Crystal record: LaY2Al3O9 (P-3m1)

LaY2Al3O9 was built from LaAlO3 (Pm-3m) by replacing 66.7% of the La by Y in an ordered pattern.

We optimised the atoms and lattice with plane-wave PBE in VASP, keeping the symmetry. For comparison we relaxed it with the machine-learned potential SevenNet-0.

Computing times, on virtual CPUs of a shared server
Method | k-points | One run
PBE (VASP) | 5×5×4 | 2.8 min on 1 CPU
SevenNet-0 | n/a | under 1 s on 1 CPU
One run is the wall time to compute the 15-atom cell from scratch, at fixed geometry with those k-points, plus any analysis of its bands, orbitals and charges, which differs between methods.

A machine-learned potential finds that this structure, once disturbed, distorts and gains at least 37 meV per atom.

The crystal is trigonal (P-3m1). Its primitive cell in POSCAR format:
LaY2Al3O9
1.0
0 0 5.3013
-2.6506 -3.7486 -2.6506
5.2995 -3.7473 0
O Al Y La
9 3 2 1
Direct
0.6716 0.8358 0.1722
0.995 0.4975 0.4945
0.3333 0.1667 0.8333
0.8333 0.6667 0.8333
0.1642 0.3284 0.1722
0.5025 0.005 0.4945
0.1642 0.8358 0.1722
0.5025 0.4975 0.4945
0.8333 0.1667 0.8333
0 0 0.9979
0.3333 0.6667 0.3333
0.6667 0.3333 0.6688
0.6667 0.3333 0.1799
0 0 0.4867
0.3333 0.6667 0.8333

Al has 6 O at 1.87 to 1.88 Å.

Property | PBE | SevenNet-0
Band gap (eV) | 3.03 | n/a
Formation energy (eV/atom) | −3.237 | −3.264
Volume per atom (Å³) | 10.53 | 10.55
Harmonic-mean electron mass (m_e) | 0.507 | n/a
Harmonic-mean hole mass (m_e) | 0.82 | n/a

In PBE the gap is indirect; the valence edge is mainly O p; the conduction edge is mainly Y d.

At 0 K, SevenNet-0 finds it unstable, with imaginary vibration at the zone centre (down to 202i cm⁻¹).